Relaxed structures: CrRh4

Films of CrRh4 with (110) faces were cut to different thicknesses. Each has the bulk's composition, and bare surfaces. Indices refer to the conventional cell of the ordered crystal (I4/m). On the cubic axes of the simpler crystal in which Cr and Rh aren't told apart, (110) is of the type {210}. The in-plane lattice was held at the bulk's, and all atoms relaxed.

CrRh4 (I4/m), spin-polarized, relaxed in PBEsol:
{"group": "I4/m", "cell": {"a": 5.92, "c": 3.757}, "sites": [["Cr", "2a", 0, 0, 0], ["Rh", "8h", 0.1028, 0.7025, 0.5]]}

The (110) surface of CrRh4 (I4/m), 4.2 Å film, spin-polarized, relaxed in PBEsol:
5
Lattice="4.5882 -0.0002 0 -1.5378 3.4275 0 0 0 16.3512" pbc="T T F"
Rh 2.362 3.118 6.653
Rh 1.54 0.691 7.354
Cr -0.769 1.714 8.176
Rh 1.51 2.736 8.997
Rh 0.689 0.309 9.698

The (110) surface of CrRh4 (I4/m), 8.4 Å film, spin-polarized, relaxed in PBEsol:
10
Lattice="4.5882 -0.0002 0 -1.5378 3.4275 0 0 0 20.5374" pbc="T T F"
Rh 2.37 3.122 6.648
Rh 1.539 0.691 7.377
Cr 3.816 1.712 8.187
Rh 1.511 2.737 8.984
Rh 0.737 0.331 9.857
Rh 3.082 1.383 10.681
Rh 0.771 2.404 11.553
Cr 0.003 0.001 12.35
Rh 2.28 1.023 13.16
Rh -0.089 2.019 13.889

The (110) surface of CrRh4 (I4/m), 12.6 Å film, spin-polarized, relaxed in PBEsol:
15
Lattice="4.5882 -0.0002 0 -1.5378 3.4275 0 0 0 24.7237" pbc="T T F"
Rh 2.351 3.113 6.649
Rh 1.536 0.689 7.389
Cr -0.753 1.721 8.121
Rh 1.507 2.735 9.003
Rh 0.743 0.333 9.877
Rh 3.081 1.382 10.686
Rh 0.76 2.4 11.556
Cr 0 0 12.362
Rh 2.291 1.028 13.168
Rh -0.031 2.045 14.038
Rh 2.308 3.094 14.847
Rh 1.543 0.692 15.72
Cr 3.803 1.706 16.603
Rh 1.514 2.738 17.335
Rh 0.7 0.314 18.075
